Nb2PtCu (P4/mmm)

Nb2PtCu was modelled from Zr2PtCu (P4/mmm; itself made from CuZr by substitution) by replacing Zr by Nb.

How was it computed?
The DFT code relaxed the cell in PBE, with the DFT code's soft PAW datasets, plane waves to 420 eV, Gaussian smearing of 0.1 eV. That geometry also served for r2SCAN+SOC. A copy was also relaxed with the machine-learned potential SevenNet-l3i5.

Computing times, on virtual CPUs of a shared Intel Xeon (Granite Rapids) server
Method | k-points | One run
PBE | 10×10×5 | 25 s on 1 CPU
r2SCAN+SOC | 10×10×5 | 3.7 min on 1 CPU
SevenNet-l3i5 | n/a | under 1 s on 1 CPU
One run is the wall time to compute the 4-atom cell from scratch, at fixed geometry with those k-points, plus any analysis of its bands, orbitals and charges, which differs between methods.

The cell's proportions changed by 23% as it relaxed. A machine-learned potential finds that this structure, once disturbed, distorts and gains at least 147 meV per atom. The density of states is a broadened average over interpolated bands, and can be 20% or more from the value at the Fermi level itself.

Where are the atoms?
The crystal is tetragonal (P4/mmm). Its primitive cell in extended XYZ format, in Å:
4
Lattice="3.4444 0 0 0 3.4444 0 0 0 5.4628" pbc="T T T"
Cu 0 0 0
Nb 1.722 1.722 1.338
Nb 1.722 1.722 4.125
Pt 0 0 2.731

What does the calculation predict?
Formation energy (eV/atom): PBE gives −0.147, SevenNet-l3i5 gives −0.211
Volume per atom (Å³): PBE gives 16.20, SevenNet-l3i5 gives 16.22
Bulk modulus (GPa): SevenNet-l3i5 gives 177
Density of states at E_F (states/eV per atom): PBE gives 1.10, r2SCAN+SOC gives 1.01
Highest phonon at Γ (cm⁻¹): PBE gives 211, SevenNet-l3i5 gives 238

It has no band gap in PBE, and the states at the Fermi level are mainly Nb d.

What is known of its stability?
At 0 K, PBE finds no imaginary vibration at the zone centre, though SevenNet-l3i5 finds it unstable, with imaginary vibration in a supercell of 32 atoms (down to 50i cm⁻¹).